Crystal record: Mg4Pd3Au (R-3m)

The starting structure is a calculated one from the Alexandria database (agm005952564).

r2SCAN: meta-GGA DFT (our DFT code), gave the structure
PBEsol: plane-wave DFT (our DFT code), relaxed for itself
PET-OMAD-S: machine-learned potential, relaxed for itself

Computing times, on virtual CPUs of a shared AMD EPYC server
Method | k-points | One run
r2SCAN (our DFT code) | 10×10×10 | 90 s on 1 CPU
r2SCAN (VASP) | 10×10×10 | not given
PBEsol (our DFT code) | 10×10×10 | 58 s on 1 CPU
r2SCAN+D3(BJ)-ATM (our DFT code) | 10×10×10 | 48 s on 1 CPU
HSE06 (our DFT code) | 10×10×10 | 44 s on 16 CPUs
PET-OMAD-S | n/a | under 1 s on 1 CPU
One run is the wall time to compute the 8-atom cell from scratch, at fixed geometry with those k-points, plus any analysis of its bands, orbitals and charges, which differs between methods.

The density of states is a broadened average over interpolated bands, and can be 20% or more from the value at the Fermi level itself.

Property | r2SCAN | PBEsol | PET-OMAD-S
Formation energy (eV/atom) | −0.692 | −0.669 | −0.669
Volume per atom (Å³) | 16.14 | 15.95 | 15.94
Bulk modulus (GPa) | n/a | 102 | n/a
Density of states at E_F (states/eV per atom) | 0.32 | 0.34 | n/a
Highest phonon at Γ (cm⁻¹) | n/a | 289 | 287

It has no band gap in r2SCAN. It has none in HSE06 either. The force field EAM disagrees on the volume per atom, giving 18.23 Å³.

At 0 K, PBEsol finds no imaginary vibration at the zone centre, though PET-OMAD-S finds almost no stiffness against one strain.

data_Mg4Pd3Au
_symmetry_space_group_name_H-M 'R-3m'
_symmetry_Int_Tables_number 166
_cell_length_a 4.501
_cell_length_b 4.501
_cell_length_c 22.075
_cell_angle_alpha 90
_cell_angle_beta 90
_cell_angle_gamma 120
loop_
_atom_site_label
_atom_site_fract_x
_atom_site_fract_y
_atom_site_fract_z
Mg1 0 0 0.1233
Mg2 0 0 0.3735
Pd1 0 0 0
Pd2 0 0 0.2503
Au1 0 0 0.5